Relaxed structures: In2S3

In In2S3, a fraction x of the In atoms was replaced by Ga. Every composition used one cell of 10 atoms with 4 of these sites, and the atoms and the lattice relaxed.

In2S3 (R-3c), relaxed in PBE:
{"group": "R-3c", "cell": {"a": 6.664, "c": 17.886}, "sites": [["In", "12c", 0, 0, 0.1449], ["S", "18e", 0, 0.2979, 0.75]]}

Ga2S3 (R-3c), relaxed in PBE:
{"group": "R-3c", "cell": {"a": 6.21, "c": 16.818}, "sites": [["Ga", "12c", 0, 0, 0.1454], ["S", "18e", 0, 0.3008, 0.25]]}
